Crystal record: Lu2LaYB16 (Pm)

This crystal was derived from LuLaB8 (Pmc21; itself made from LaB4 by substitution) by replacing 50% of the La by Y in an ordered pattern.

How was it computed?
PBEsol: plane-wave DFT (VASP), gave the structure
MACE-MPA-0: machine-learned potential, relaxed for itself

Computing times, on virtual CPUs of a shared server
Method | k-points | One run
PBEsol (VASP) | 8×5×5 | 2.7 min on 12 CPUs
SCAN (VASP) | 8×5×5 | 5.9 min on 16 CPUs
MACE-MPA-0 | n/a | under 1 s on 1 CPU
One run is the wall time to compute the 20-atom cell from scratch, at fixed geometry with those k-points, plus any analysis of its bands, orbitals and charges, which differs between methods.

The density of states is a broadened average over interpolated bands, and can be 20% or more from the value at the Fermi level itself.

Where are the atoms?
The crystal is monoclinic (Pm). Its primitive cell in POSCAR format:
Lu2LaYB16
1.0
4.0074 0 0
0 7.0748 -0.045
0 -0.0451 7.0774
B Y La Lu
16 1 1 2
Direct
0.5 0.4211 0.4657
0.5 0.0684 0.5403
0.5 0.2047 0.3265
0.5 0.2842 0.6793
0.2028 0.7571 0.9969
0.7972 0.243 0.5038
0.7972 0.7571 0.9969
0.2028 0.243 0.5038
0.5 0.1646 0.0855
0.5 0.6609 0.411
0.5 0.8347 0.5852
0.5 0.3372 0.9127
0.5 0.7185 0.1739
0.5 0.5793 0.9572
0.5 0.9319 0.0365
0.5 0.793 0.8211
0 0.5672 0.6826
0 0.4354 0.1852
0 0.0671 0.8171
0 0.9314 0.3186

What is known of its stability?
At 0 K, MACE-MPA-0 finds no imaginary vibration in a supercell of 40 atoms.

What does the calculation predict?
Property | Method and value
Formation energy (eV/atom) | PBEsol gives −0.588, MACE-MPA-0 gives −0.572
Volume per atom (Å³) | PBEsol gives 10.03, MACE-MPA-0 gives 10.21
Bulk modulus (GPa) | MACE-MPA-0 gives 188
Density of states within 0.4 eV of E_F (states/eV per atom) | PBEsol gives 0.12

It has no band gap in PBEsol.